ZrTi5GeAs2 (Amm2)

This crystal was derived from Zr6GeAs2 (P-62m) by replacing 83.3% of the Zr by Ti in an ordered pattern.

Structure relaxed by r2SCAN in the program VASP. Also run on that structure: SOGGA (VASP). Relaxed separately: PBEsol (Quantum ESPRESSO) and the machine-learned potential PET-OMAD-S.

Computing times, on virtual CPUs of a shared AMD EPYC server
Method | k-points | One run
r2SCAN (VASP) | 5×5×8 | not given
r2SCAN (GPAW) | 5×5×8 | 3.8 min on 8 CPUs
PBEsol (Quantum ESPRESSO) | 5×5×8 | not given
SOGGA (VASP) | 5×5×8 | not given
PET-OMAD-S | n/a | under 1 s on 1 CPU
One run is the wall time to compute the 9-atom cell from scratch, at fixed geometry with those k-points, plus any analysis of its bands, orbitals and charges, which differs between methods.

SOGGA is a GGA for solids, which keeps the gradient expansion to second order. The density of states is a broadened average over interpolated bands, and can be 20% or more from the value at the Fermi level itself.

The crystal is orthorhombic (Amm2). Its primitive cell in POSCAR format:
ZrTi5GeAs2
1.0
6.9062 0.0488 0
-3.4109 6.0053 0
0 0 3.6612
Ge As Ti Zr
1 2 5 1
Direct
0.0147 0.0147 0
0.6645 0.3226 0.5
0.3226 0.6645 0.5
0.9998 0.589 0
0.589 0.9998 0
0.4025 0.4025 0
0.0034 0.2589 0.5
0.2589 0.0034 0.5
0.7447 0.7447 0.5

Formation energy (eV/atom): r2SCAN gives −0.809, PBEsol gives −0.783, PET-OMAD-S gives −0.789
Volume per atom (Å³): r2SCAN gives 16.94, PBEsol gives 16.47, PET-OMAD-S gives 16.50
Bulk modulus (GPa): PET-OMAD-S gives 133
Density of states within 0.4 eV of E_F (states/eV per atom): r2SCAN gives 0.62, PBEsol gives 0.70, SOGGA gives 0.71

It has no band gap in r2SCAN, and the states at the Fermi level are mainly Ti d.

At 0 K, PET-OMAD-S finds no imaginary vibration in a supercell of 72 atoms. Its r2SCAN energy of mixing from Zr6GeAs2 and Ti6GeAs2 in the P-62m structure is +71 meV/atom.